Computed properties of CuAg3Cd2I8 (C2)

This crystal was modelled from Ag2CdI4 (I-42m) by replacing 25% of the Ag by Cu in an ordered pattern.

How was it computed?
HSE06: hybrid DFT (VASP), gave the structure
r2SCAN: meta-GGA DFT (VASP), relaxed for itself
PET-OMat-S: machine-learned potential, relaxed for itself

Computing times, on virtual CPUs of a shared Intel Xeon server
Method | k-points | One run
HSE06 (VASP) | 2×2×2 | 4.7 min on 16 CPUs
r2SCAN (VASP) | 4×4×3 | 4.7 min on 12 CPUs
r2SCANh (VASP) | 2×2×2 | 6.5 min on 6 CPUs
PET-OMat-S | n/a | under 1 s on 1 CPU
One run is the wall time to compute the 14-atom cell from scratch, at fixed geometry with those k-points, plus any analysis of its bands, orbitals and charges, which differs between methods. Semilocal runs correct the energies, forces and stresses of HSE06 (VASP) for a coarse k-mesh, and a single run's time leaves them out.

Spin-orbit coupling is left out of the properties listed below, though the crystal holds I. The formation energy's elemental references include the I2 molecule. The HSE06 k-mesh is coarse, which can put its gap about 0.05 eV off.

Where are the atoms?
Monoclinic, C2 (No. 5), with a = 9.185 Å, b = 12.740 Å, c = 9.189 Å, β = 90.0°
Cu 2a (0, 0.4991, 0)
Ag 2b (0, 0.0002, 1/2), 2b (0, 0.4987, 1/2), 2a (0, 0.0017, 0)
Cd 4c (0.254, 0.2501, 0.245)
I 4c (0.236, 0.6200, 0.004), 4c (0.249, 0.1332, 0.505), 4c (0.002, 0.3780, 0.236), 4c (0.012, 0.8688, 0.250)

What is known of its stability?
At 0 K, PET-OMat-S finds no imaginary vibration in a supercell of 56 atoms.

What does the calculation predict?
Property | HSE06 | r2SCAN | PET-OMat-S
Band gap (eV) | 2.80 | 1.86 | n/a
Formation energy (eV/atom) | −0.617 | −0.604 | −0.518
Volume per atom (Å³) | 38.40 | 37.09 | 38.78
Bulk modulus (GPa) | n/a | n/a | 12

In HSE06 the gap is direct in this ordered cell; the valence edge is mainly I p and Cu d; the conduction edge is mainly I s, Cd s and I p.